Tetragonal Mg3Cd2ZnSe6 from first principles

This crystal was modelled from Mg3Cd2ZnTe6 (P-4m2; itself made from MgCdTe2 by substitution) by replacing Te by Se.

HSE06: hybrid DFT (VASP), gave the structure
r2SCAN: meta-GGA DFT (VASP), relaxed for itself
PET-MAD-S 1.6: machine-learned potential, relaxed for itself

Computing times, on virtual CPUs of a shared AMD EPYC server
Method | k-points | One run
HSE06 (VASP) | 4×4×1 | not given
r2SCAN (VASP) | 6×6×2 | not given
GLLB-SC (GPAW) | 6×6×2 | 2.1 min on 2 CPUs
HSEsol (VASP) | 4×4×1 | not given
PET-MAD-S 1.6 | n/a | under 1 s on 1 CPU
One run is the wall time to compute the 12-atom cell from scratch, at fixed geometry with those k-points, plus any analysis of its bands, orbitals and charges, which differs between methods. Semilocal runs correct the energies, forces and stresses of HSE06 (VASP) and HSEsol (VASP) for a coarse k-mesh, and a single run's time leaves them out.

The HSE06 k-mesh is coarse, which can put its gap about 0.05 eV off.

data_Mg3Cd2ZnSe6
_symmetry_space_group_name_H-M 'P-4m2'
_symmetry_Int_Tables_number 115
_cell_length_a 4.221
_cell_length_b 4.221
_cell_length_c 17.918
_cell_angle_alpha 90
_cell_angle_beta 90
_cell_angle_gamma 90
loop_
_atom_site_label
_atom_site_fract_x
_atom_site_fract_y
_atom_site_fract_z
Mg1 0.5 0.5 0
Mg2 0.5 0.5 0.3425
Zn1 0 0 0.5
Cd1 0 0 0.1713
Se1 0.5 0 0.0818
Se2 0 0.5 0.2608
Se3 0.5 0 0.4247

Property | Method and value
Band gap (eV) | HSE06 gives 2.56, r2SCAN gives 2.13
Formation energy (eV/atom) | HSE06 gives −1.096, r2SCAN gives −1.117, PET-MAD-S 1.6 gives −1.127
Volume per atom (Å³) | HSE06 gives 26.60, r2SCAN gives 26.45, PET-MAD-S 1.6 gives 26.46
Bulk modulus (GPa) | PET-MAD-S 1.6 gives 50
Harmonic-mean electron mass (m_e) | HSE06 gives 0.168, r2SCAN gives 0.169
Harmonic-mean hole mass (m_e) | HSE06 gives 0.44, r2SCAN gives 0.43

In HSE06 the gap is direct; the valence edge is mainly Se p; the conduction edge is mainly Se s and Cd s. LDA in the program Quantum ESPRESSO disagrees on the band gap, giving 1.30 eV.

At 0 K, BEEF-vdW in the program VASP finds a vibration that is very soft or unstable.